Relaxed structures: Y

Biaxial strain was applied to pure Y in the (0001) plane. Positive strain is tensile. The atoms and the rest of the lattice relaxed, so that the only stress is the imposed one.

Y (P63/mmc), +0.5% biaxial strain in the (0001) plane, relaxed in PBEsol (our DFT code):
{"group": "P6_3/mmc", "cell": {"a": 3.616, "c": 5.581}, "sites": [["Y", "2c", "1/3", "2/3", 0.25]]}

Y (P63/mmc), +0.5% biaxial strain in the (0001) plane, relaxed in AM05 (VASP):
{"group": "P6_3/mmc", "cell": {"a": 3.627, "c": 5.593}, "sites": [["Y", "2c", "1/3", "2/3", 0.25]]}

Y (P63/mmc), +0.5% biaxial strain in the (0001) plane, relaxed in r2SCAN (our DFT code):
{"group": "P6_3/mmc", "cell": {"a": 3.703, "c": 5.685}, "sites": [["Y", "2c", "1/3", "2/3", 0.25]]}

Y (P63/mmc), +1% biaxial strain in the (0001) plane, relaxed in PBEsol (our DFT code):
{"group": "P6_3/mmc", "cell": {"a": 3.634, "c": 5.565}, "sites": [["Y", "2c", "1/3", "2/3", 0.25]]}

Y (P63/mmc), +1% biaxial strain in the (0001) plane, relaxed in AM05 (VASP):
{"group": "P6_3/mmc", "cell": {"a": 3.645, "c": 5.578}, "sites": [["Y", "2c", "1/3", "2/3", 0.25]]}

Y (P63/mmc), +1% biaxial strain in the (0001) plane, relaxed in r2SCAN (our DFT code):
{"group": "P6_3/mmc", "cell": {"a": 3.721, "c": 5.671}, "sites": [["Y", "2c", "1/3", "2/3", 0.25]]}

Y (P63/mmc), +1.5% biaxial strain in the (0001) plane, relaxed in PBEsol (our DFT code):
{"group": "P6_3/mmc", "cell": {"a": 3.652, "c": 5.55}, "sites": [["Y", "2c", "1/3", "2/3", 0.25]]}

Y (P63/mmc), +1.5% biaxial strain in the (0001) plane, relaxed in AM05 (VASP):
{"group": "P6_3/mmc", "cell": {"a": 3.663, "c": 5.564}, "sites": [["Y", "2c", "1/3", "2/3", 0.25]]}

Y (P63/mmc), +1.5% biaxial strain in the (0001) plane, relaxed in r2SCAN (our DFT code):
{"group": "P6_3/mmc", "cell": {"a": 3.74, "c": 5.656}, "sites": [["Y", "2c", "1/3", "2/3", 0.25]]}

Y (P63/mmc), +1.5% biaxial strain in the (0001) plane, relaxed in PBE (SIESTA):
{"group": "P6_3/mmc", "cell": {"a": 3.7, "c": 5.642}, "sites": [["Y", "2c", "1/3", "2/3", 0.25]]}

Y (P63/mmc), +1.5% biaxial strain in the (0001) plane, other dimensions held, relaxed in PBEsol (our DFT code):
{"group": "P6_3/mmc", "cell": {"a": 3.652, "c": 5.597}, "sites": [["Y", "2c", "1/3", "2/3", 0.25]]}

Y (P63/mmc), +1.5% biaxial strain in the (0001) plane, other dimensions held, relaxed in AM05 (VASP):
{"group": "P6_3/mmc", "cell": {"a": 3.663, "c": 5.607}, "sites": [["Y", "2c", "1/3", "2/3", 0.25]]}

Y (P63/mmc), +1.5% biaxial strain in the (0001) plane, other dimensions held, relaxed in r2SCAN (our DFT code):
{"group": "P6_3/mmc", "cell": {"a": 3.74, "c": 5.7}, "sites": [["Y", "2c", "1/3", "2/3", 0.25]]}
